Relaxed structures: YSc4Al2N7

One point defect at a time was put into YSc4Al2N7: Al vacancy (site 1 of 2); Y-on-Sc antisite (site 2 of 4); Sc vacancy (site 4 of 4). The perfect cell has 42 atoms. Its lattice was held, and the atoms relaxed.

YSc4Al2N7 (Cm), relaxed in r2SCAN (VASP):
{"group": "Cm", "cell": {"a": 10.659, "b": 3.197, "c": 9.335, "beta": 93.98}, "sites": [["Al", "2a", 0.0731, 0.5, 0.297], ["Al", "2a", 0.3879, 0.5, 0.4395], ["N", "2a", 0.0735, 0, 0.775], ["N", "2a", 0.1443, 0.5, 0.0797], ["N", "2a", 0.1813, 0, 0.3444], ["N", "2a", 0.2947, 0.5, 0.6183], ["N", "2a", 0.3488, 0, 0.9193], ["N", "2a", 0.4196, 0.5, 0.2384], ["N", "2a", 0.4956, 0, 0.4864], ["Sc", "2a", 0.1561, 0, 0.5611], ["Sc", "2a", 0.2151, 0.5, 0.8575], ["Sc", "2a", 0.2786, 0, 0.164], ["Sc", "2a", 0.4351, 0, 0.7075], ["Y", "2a", 0.4963, 0.5, 0.0119]]}

A neutral Y-on-Sc antisite (site 2 of 4) in YSc4Al2N7 (Cm), 42-atom cell, relaxed in r2SCAN (VASP):
42
Lattice="-5.3288 -4.7957 -0.0905 -5.3288 4.7957 -0.0905 0.8053 0 -9.3003" pbc="T T T"
N -3.003 -3.156 -8.665
N -3.003 3.156 -8.665
N -2.976 0 -8.635
Sc -1.616 -1.578 -7.971
Y -6.922 0 -8.039
Sc -1.616 1.578 -7.971
N -5.451 -1.648 -7.297
N -5.451 1.648 -7.297
N -0.152 0 -7.229
Sc -4.057 -3.183 -6.629
Sc -4.014 0 -6.569
Sc -4.057 3.183 -6.629
N -2.619 -1.575 -5.881
N -7.956 0 -5.878
N -2.619 1.575 -5.881
Sc -6.445 -1.586 -5.283
Sc -1.18 0 -5.261
Sc -6.445 1.586 -5.283
N -4.884 -3.207 -4.597
N -4.991 0 -4.604
N -4.884 3.207 -4.597
Al -9.085 0 -4.231
Al -3.528 -1.761 -4.059
Al -3.528 1.761 -4.059
N -7.336 -1.917 -3.477
N -7.336 1.917 -3.477
N -1.733 0 -3.268
Al -5.944 -3.238 -2.874
Al -5.944 3.238 -2.874
Al -5.529 0 -2.742
N -9.637 0 -2.374
N -4.368 -1.539 -2.296
N -4.368 1.539 -2.296
Sc -8.185 -1.591 -1.661
Sc -8.185 1.591 -1.661
Sc -2.831 0 -1.519
N -6.742 0 -1.088
N -6.808 -3.195 -0.899
N -6.808 3.195 -0.899
Y -10.628 0 -0.283
Y -5.284 -1.61 -0.176
Y -5.284 1.61 -0.176

A neutral Y-on-Sc antisite (site 2 of 4) in YSc4Al2N7 (Cm), 42-atom cell, relaxed in PBEsol (Quantum ESPRESSO):
42
Lattice="-5.1991 -4.7218 -0.0229 -5.1991 4.7218 -0.0229 0.904 0 -9.3228" pbc="T T T"
N -2.836 -3.097 -8.633
N -2.807 0 -8.601
N -2.836 3.097 -8.633
Y -6.646 0 -7.969
Sc -1.468 -1.553 -7.939
Sc -1.468 1.553 -7.939
N -5.2 -1.624 -7.232
N -0.04 0 -7.239
N -5.2 1.624 -7.232
Sc -3.828 -3.141 -6.568
Sc -3.797 0 -6.556
Sc -3.828 3.141 -6.568
N -2.415 -1.567 -5.872
N -2.415 1.567 -5.872
N -7.633 0 -5.831
Sc -6.165 -1.583 -5.239
Sc -0.979 0 -5.241
Sc -6.165 1.583 -5.239
N -4.701 -3.155 -4.56
N -4.704 0 -4.557
N -4.701 3.155 -4.56
Al -8.611 0 -4.064
Al -3.347 -1.584 -4.016
Al -3.347 1.584 -4.016
N -7.075 -1.644 -3.37
N -7.075 1.644 -3.37
N -1.868 0 -3.342
Al -5.684 -3.149 -2.773
Al -5.642 0 -2.751
Al -5.684 3.149 -2.773
N -9.486 0 -2.254
N -4.289 -1.567 -2.232
N -4.289 1.567 -2.232
Sc -8.034 -1.584 -1.539
Sc -2.823 0 -1.494
Sc -8.034 1.584 -1.539
N -6.663 0 -0.924
N -6.686 -3.152 -0.84
N -6.686 3.152 -0.84
Y -5.189 -1.576 -0.105
Y -0.007 0 -0.077
Y -5.189 1.576 -0.105

A neutral Sc vacancy (site 4 of 4) in YSc4Al2N7 (Cm), 42-atom cell, spin-polarized, relaxed in r2SCAN (VASP):
41
Lattice="-5.3288 -4.7957 -0.0905 -5.3288 4.7957 -0.0905 0.8053 0 -9.3003" pbc="T T T"
Y -4.483 -1.574 -9.372
Y -4.483 1.574 -9.372
N -2.852 0 -8.868
N -2.999 -3.194 -8.623
N -2.999 3.194 -8.623
Sc -6.931 0 -8.033
Sc -1.68 -1.563 -7.873
Sc -1.68 1.563 -7.873
N -5.613 -1.725 -7.369
N -5.613 1.725 -7.369
N -0.199 0 -7.227
Sc -4.05 -3.145 -6.588
Sc -4.05 3.145 -6.588
N -7.967 0 -5.903
N -2.555 -1.714 -5.834
N -2.555 1.714 -5.834
Sc -6.422 -1.55 -5.335
Sc -6.422 1.55 -5.335
Sc -1.195 0 -5.245
N -4.933 -3.23 -4.589
N -4.95 0 -4.566
N -4.933 3.23 -4.589
Al -3.596 -1.375 -4.169
Al -9.089 0 -4.228
Al -3.596 1.375 -4.169
N -2.326 0 -3.56
N -7.012 -1.557 -3.331
N -7.012 1.557 -3.331
Al -5.706 -2.942 -2.797
Al -5.89 0 -2.819
Al -5.706 2.942 -2.797
N -9.598 0 -2.379
N -4.335 -1.621 -2.278
N -4.335 1.621 -2.278
Sc -8.171 -1.607 -1.638
Sc -2.839 0 -1.563
Sc -8.171 1.607 -1.638
N -6.718 -3.196 -1.061
N -6.718 3.196 -1.061
N -6.811 0 -0.846
Y -10.63 0 -0.273

A neutral Sc vacancy (site 4 of 4) in YSc4Al2N7 (Cm), 42-atom cell, spin-polarized, relaxed in PBEsol (Quantum ESPRESSO):
41
Lattice="-5.1991 -4.7218 -0.0229 -5.1991 4.7218 -0.0229 0.904 0 -9.3228" pbc="T T T"
Y -4.299 -1.558 -9.337
Y -4.299 1.558 -9.337
N -2.689 0 -8.84
N -2.823 -3.144 -8.603
N -2.823 3.144 -8.603
Sc -1.538 -1.537 -7.858
Sc -6.648 0 -7.921
Sc -1.538 1.537 -7.858
N -5.356 -1.689 -7.308
N -5.356 1.689 -7.308
N -0.073 0 -7.222
Sc -3.83 -3.109 -6.545
Sc -3.83 3.109 -6.545
N -7.609 0 -5.9
N -2.361 -1.662 -5.824
N -2.361 1.662 -5.824
Sc -6.103 -1.531 -5.271
Sc -6.103 1.531 -5.271
Sc -1.033 0 -5.25
N -4.699 -3.139 -4.56
N -4.699 3.139 -4.56
N -4.708 0 -4.455
Al -3.359 -1.483 -4.082
Al -3.359 1.483 -4.082
Al -8.519 0 -4.035
N -7.053 -1.518 -3.365
N -1.961 0 -3.411
N -7.053 1.518 -3.365
Al -5.625 -3.097 -2.755
Al -5.625 3.097 -2.755
Al -5.704 0 -2.73
N -9.476 0 -2.259
N -4.285 -1.583 -2.218
N -4.285 1.583 -2.218
Sc -8.029 -1.588 -1.522
Sc -2.826 0 -1.495
Sc -8.029 1.588 -1.522
N -6.619 -3.135 -0.958
N -6.619 3.135 -0.958
N -6.687 0 -0.826
Y -0.011 0 -0.049
